Relaxed structures: ZnIn2S4

One point defect at a time was put into ZnIn2S4: S vacancy (next to 3 In and 1 Zn); In-on-Zn antisite; Zn-on-In antisite (4-fold site). The perfect cell has 28 atoms. Its lattice was held, and the atoms relaxed.

A neutral S vacancy (next to 3 In and 1 Zn) in ZnIn2S4 (R3m), 28-atom cell, relaxed in r2SCAN+D3(BJ) (VASP):
27
Lattice="3.8737 6.7094 0 3.8737 -6.7094 0 0 -4.473 -12.2094" pbc="T T T"
S 1.901 -3.272 -11.02
S 5.842 -3.272 -11.022
S 3.871 -6.723 -10.95
S 3.871 0.048 -10.898
In 3.871 -4.411 -10.058
In 3.871 2.32 -9.915
In 1.929 -1.089 -9.811
In 5.813 -1.09 -9.812
S 3.872 -4.693 -7.644
S 3.873 2.267 -7.478
S 1.896 -1.162 -7.405
S 5.849 -1.163 -7.405
In 2.125 -3.451 -6.246
In 5.622 -3.451 -6.249
In 3.872 -0.039 -5.96
In 3.875 -7.409 -4.654
S 3.873 -2.291 -4.724
S 2 1.218 -4.747
S 5.746 1.216 -4.748
Zn 2.053 1.239 -2.307
Zn 5.688 1.24 -2.311
Zn 3.869 -2.159 -2.204
S 3.87 -6.626 -1.968
Zn 3.866 4.506 -1.769
S 1.949 -3.286 -1.633
S 5.785 -3.288 -1.628
S 3.871 0.052 -1.593

A neutral S vacancy (next to 3 In and 1 Zn) in ZnIn2S4 (R3m), 28-atom cell, relaxed in rev-vdW-DF2 (VASP):
27
Lattice="3.8984 6.7522 0 3.8984 -6.7522 0 0 -4.5014 -12.2994" pbc="T T T"
S 3.898 -6.779 -11.05
S 1.92 -3.291 -11.124
S 5.876 -3.291 -11.123
S 3.899 0.027 -10.99
In 3.898 -4.449 -10.135
In 3.898 2.325 -10.01
In 1.941 -1.103 -9.869
In 5.856 -1.104 -9.868
S 3.889 -4.783 -7.702
S 3.893 2.252 -7.548
S 1.879 -1.171 -7.435
S 5.909 -1.175 -7.434
In 2.14 -3.492 -6.324
In 5.642 -3.497 -6.328
In 3.896 -0.046 -5.991
S 3.894 -2.318 -4.763
S 2.017 1.24 -4.777
S 5.775 1.24 -4.778
In 3.897 -7.463 -4.697
Zn 2.064 1.275 -2.321
Zn 5.728 1.275 -2.321
Zn 3.896 -2.15 -2.237
S 3.896 -6.636 -1.953
Zn 3.897 4.559 -1.793
S 1.971 -3.285 -1.609
S 5.822 -3.284 -1.61
S 3.896 0.073 -1.593

A neutral In-on-Zn antisite in ZnIn2S4 (R3m), 28-atom cell, relaxed in r2SCAN+D3(BJ) (VASP):
{"group": "R3m", "cell": {"a": 7.747, "c": 36.628}, "sites": [["In", "3a", 0, 0, 0.4373], ["In", "3a", 0, 0, 0.6619], ["In", "3a", 0, 0, 0.8916], ["In", "9b", 0.1674, 0.3347, 0.7696], ["In", "9b", 0.1683, 0.3366, 0.9966], ["S", "3a", 0, 0, 0.3709], ["S", "3a", 0, 0, 0.5433], ["S", "3a", 0, 0, 0.7979], ["S", "3a", 0, 0, 0.9619], ["S", "9b", 0.0007, 0.5004, 0.7985], ["S", "9b", 0.0008, 0.5004, 0.3701], ["S", "9b", 0.001, 0.5005, 0.9608], ["S", "9b", 0.1752, 0.3505, 0.8752], ["Zn", "9b", 0.1701, 0.3402, 0.2281]]}

A neutral In-on-Zn antisite in ZnIn2S4 (R3m), 28-atom cell, relaxed in rev-vdW-DF2 (VASP):
{"group": "R3m", "cell": {"a": 7.797, "c": 36.898}, "sites": [["In", "3a", 0, 0, 0.0625], ["In", "3a", 0, 0, 0.6086], ["In", "3a", 0, 0, 0.8381], ["In", "9b", 0.0015, 0.5008, 0.0636], ["In", "9b", 0.0032, 0.5016, 0.8366], ["S", "3a", 0, 0, 0.1291], ["S", "3a", 0, 0, 0.5382], ["S", "3a", 0, 0, 0.7013], ["S", "3a", 0, 0, 0.9575], ["S", "9b", 0.0176, 0.5088, 0.9589], ["S", "9b", 0.1671, 0.3342, 0.4633], ["S", "9b", 0.1671, 0.3342, 0.034], ["S", "9b", 0.1672, 0.3345, 0.8726], ["Zn", "9b", 0.0073, 0.5036, 0.6053]]}

A neutral Zn-on-In antisite (4-fold site) in ZnIn2S4 (R3m), 28-atom cell, relaxed in r2SCAN+D3(BJ) (VASP):
{"group": "R3m", "cell": {"a": 7.747, "c": 36.628}, "sites": [["In", "3a", 0, 0, 0.1623], ["In", "9b", 0.1682, 0.3365, 0.4971], ["In", "9b", 0.1687, 0.3374, 0.2711], ["S", "3a", 0, 0, 0.0453], ["S", "3a", 0, 0, 0.2982], ["S", "3a", 0, 0, 0.462], ["S", "3a", 0, 0, 0.8705], ["S", "9b", 0.0003, 0.5002, 0.4609], ["S", "9b", 0.0008, 0.5004, 0.044], ["S", "9b", 0.0017, 0.5008, 0.8702], ["S", "9b", 0.1763, 0.3526, 0.6283], ["Zn", "3a", 0, 0, 0.3948], ["Zn", "3a", 0, 0, 0.9334], ["Zn", "9b", 0.0021, 0.5011, 0.3934]]}

A neutral Zn-on-In antisite (4-fold site) in ZnIn2S4 (R3m), 28-atom cell, relaxed in rev-vdW-DF2 (VASP):
{"group": "R3m", "cell": {"a": 7.797, "c": 36.898}, "sites": [["In", "3a", 0, 0, 0.8377], ["In", "9b", 0.003, 0.5015, 0.8361], ["In", "9b", 0.004, 0.502, 0.0622], ["S", "3a", 0, 0, 0.1296], ["S", "3a", 0, 0, 0.5381], ["S", "3a", 0, 0, 0.7011], ["S", "3a", 0, 0, 0.9556], ["S", "9b", 0.0196, 0.5098, 0.7044], ["S", "9b", 0.1669, 0.3337, 0.8725], ["S", "9b", 0.167, 0.3341, 0.2899], ["S", "9b", 0.1676, 0.3352, 0.4633], ["Zn", "3a", 0, 0, 0.0666], ["Zn", "3a", 0, 0, 0.6053], ["Zn", "9b", 0.1675, 0.3349, 0.9398]]}
